CaInSeS (R3m)

CaInSeS was derived from CaYSeS (R3m) by replacing Y by In.

r2SCAN: meta-GGA DFT (our DFT code), gave the structure
HSE06: hybrid DFT (our DFT code), relaxed for itself
PBEsol: plane-wave DFT (our DFT code), relaxed for itself
PET-MAD-S 1.6: machine-learned potential, relaxed for itself

Computing times, on virtual CPUs of a shared AMD EPYC server
Method | k-points | One run
r2SCAN (our DFT code) | 10×10×10 | 62 s on 1 CPU
PBEsol (our DFT code) | 10×10×10 | 34 s on 1 CPU
r2SCAN+SOC (our DFT code) | 10×10×10 | 1.8 min on 1 CPU
TM (VASP) | 10×10×10 | not given
HSE06 (our DFT code) | 8×8×8 | 56 s on 4 CPUs
HSE12s (our DFT code) | 8×8×8 | 60 s on 4 CPUs
PET-MAD-S 1.6 | n/a | under 1 s on 1 CPU
One run is the wall time to compute the 4-atom cell from scratch, at fixed geometry with those k-points, plus any analysis of its bands, orbitals and charges, which differs between methods.

A machine-learned potential finds that this structure, once disturbed, distorts and gains at least 24 meV per atom. The formation energy's elemental references include the S8 molecule. The Fermi velocity is from interpolated bands, which at times puts it 10 to 20% too low. HSE06 tends to make a metal's bands too wide and its moments too large, so a GGA is often nearer to measurement. The density of states is a broadened average over interpolated bands, and can be 20% or more from the value at the Fermi level itself.

The crystal is trigonal (R3m). Its primitive cell in fractional coordinates:
a, b, c = 4.071, 4.071, 7.261 Å; α, β, γ = 106.28°, 106.28°, 60°
S 0.2574 0.2574 0.7721
Ca 0.0003 0.0003 0.0008
Se 0.7548 0.7548 0.2644
In 0.5063 0.5063 0.5189

At 0 K, r2SCAN finds no imaginary vibration at the zone centre, though PET-MAD-S 1.6 finds it unstable, with imaginary vibration in a supercell of 16 atoms (down to 109i cm⁻¹).

Property | r2SCAN | HSE06 | PBEsol | PET-MAD-S 1.6
Formation energy (eV/atom) | −1.329 | −1.197 | −1.152 | −1.347
Volume per atom (Å³) | 24.66 | 24.66 | 23.91 | 24.73
Bulk modulus (GPa) | n/a | 52 | 53 | 48
Density of states at E_F (states/eV per atom) | 0.72 | 0.59 | 0.70 | n/a
Shear modulus (GPa) | n/a | 24 | 26 | 27
Debye temperature from elasticity (K) | n/a | 265 | 275 | 281
Highest phonon at Γ (cm⁻¹) | 222 | 222 | 221 | 224
Mean Fermi velocity (10⁵ m/s) | 2.3 | 2.8 | 2.4 | n/a

It has no band gap in r2SCAN, and the states at the Fermi level are mainly In s and Se p. It has none in HSE06 or HSE12s either.